Relaxed structures: TiRhCoCd

In TiRhCoCd, every Cd atom was replaced by Zn, Ga, Tl or Pb. Each began in the structure of TiRhCoCd, and the atoms and the lattice relaxed within its symmetry.

TiRhCoCd (F-43m), relaxed in r2SCAN:
{"group": "F-43m", "cell": {"a": 6.13}, "sites": [["Cd", "4b", 0, 0, 0.5], ["Co", "4c", 0.25, 0.25, 0.25], ["Rh", "4d", 0.25, 0.25, 0.75], ["Ti", "4a", 0, 0, 0]]}

TiRhCoCd (F-43m), relaxed in HISS:
{"group": "F-43m", "cell": {"a": 6.097}, "sites": [["Cd", "4b", 0, 0, 0.5], ["Co", "4c", 0.25, 0.25, 0.25], ["Rh", "4d", 0.25, 0.25, 0.75], ["Ti", "4a", 0, 0, 0]]}

TiRhCoCd (F-43m), relaxed in HSE06:
{"group": "F-43m", "cell": {"a": 6.119}, "sites": [["Cd", "4b", 0, 0, 0.5], ["Co", "4c", 0.25, 0.25, 0.25], ["Rh", "4d", 0.25, 0.25, 0.75], ["Ti", "4a", 0, 0, 0]]}

TiRhCoZn (F-43m), relaxed in HSE06:
{"group": "F-43m", "cell": {"a": 5.908}, "sites": [["Co", "4c", 0.25, 0.25, 0.25], ["Rh", "4d", 0.25, 0.25, 0.75], ["Ti", "4a", 0, 0, 0], ["Zn", "4b", 0, 0, 0.5]]}

TiRhCoGa (F-43m), spin-polarized, not the ground state, relaxed in r2SCAN:
{"group": "F-43m", "cell": {"a": 5.972}, "sites": [["Co", "4c", 0.25, 0.25, 0.25], ["Ga", "4b", 0, 0, 0.5], ["Rh", "4d", 0.25, 0.25, 0.75], ["Ti", "4a", 0, 0, 0]]}

TiRhCoGa (F-43m), spin-polarized, not the ground state, relaxed in HSE06:
{"group": "F-43m", "cell": {"a": 6.001}, "sites": [["Co", "4c", 0.25, 0.25, 0.25], ["Ga", "4b", 0, 0, 0.5], ["Rh", "4d", 0.25, 0.25, 0.75], ["Ti", "4a", 0, 0, 0]]}

TiRhCoTl (F-43m), spin-polarized, relaxed in PBEsol:
{"group": "F-43m", "cell": {"a": 6.202}, "sites": [["Co", "4d", 0.25, 0.25, 0.75], ["Rh", "4c", 0.25, 0.25, 0.25], ["Ti", "4a", 0, 0, 0], ["Tl", "4b", 0, 0, 0.5]]}

TiRhCoPb (F-43m), spin-polarized, not the ground state, relaxed in PBEsol:
{"group": "F-43m", "cell": {"a": 6.255}, "sites": [["Co", "4c", 0.25, 0.25, 0.25], ["Pb", "4b", 0, 0, 0.5], ["Rh", "4d", 0.25, 0.25, 0.75], ["Ti", "4a", 0, 0, 0]]}

TiRhCoPb (F-43m), spin-polarized, not the ground state, relaxed in HISS:
{"group": "F-43m", "cell": {"a": 6.298}, "sites": [["Co", "4c", 0.25, 0.25, 0.25], ["Pb", "4b", 0, 0, 0.5], ["Rh", "4d", 0.25, 0.25, 0.75], ["Ti", "4a", 0, 0, 0]]}

TiRhCoPb (F-43m), spin-polarized, not the ground state, relaxed in HSE06:
{"group": "F-43m", "cell": {"a": 6.315}, "sites": [["Co", "4c", 0.25, 0.25, 0.25], ["Pb", "4b", 0, 0, 0.5], ["Rh", "4d", 0.25, 0.25, 0.75], ["Ti", "4a", 0, 0, 0]]}

TiRhCoTl (I-4m2), held on the lattice of TiRhCoCd, spin-polarized, relaxed in r2SCAN:
{"group": "I-4m2", "cell": {"a": 4.335, "c": 6.129}, "sites": [["Co", "2c", 0, 0.5, 0.25], ["Rh", "2d", 0, 0.5, 0.75], ["Ti", "2a", 0, 0, 0], ["Tl", "2b", 0, 0, 0.5]]}

TiRhCoTl (I-4m2), held on the lattice of TiRhCoCd, spin-polarized, relaxed in PBEsol:
{"group": "I-4m2", "cell": {"a": 4.31, "c": 6.094}, "sites": [["Co", "2c", 0, 0.5, 0.25], ["Rh", "2d", 0, 0.5, 0.75], ["Ti", "2a", 0, 0, 0], ["Tl", "2b", 0, 0, 0.5]]}
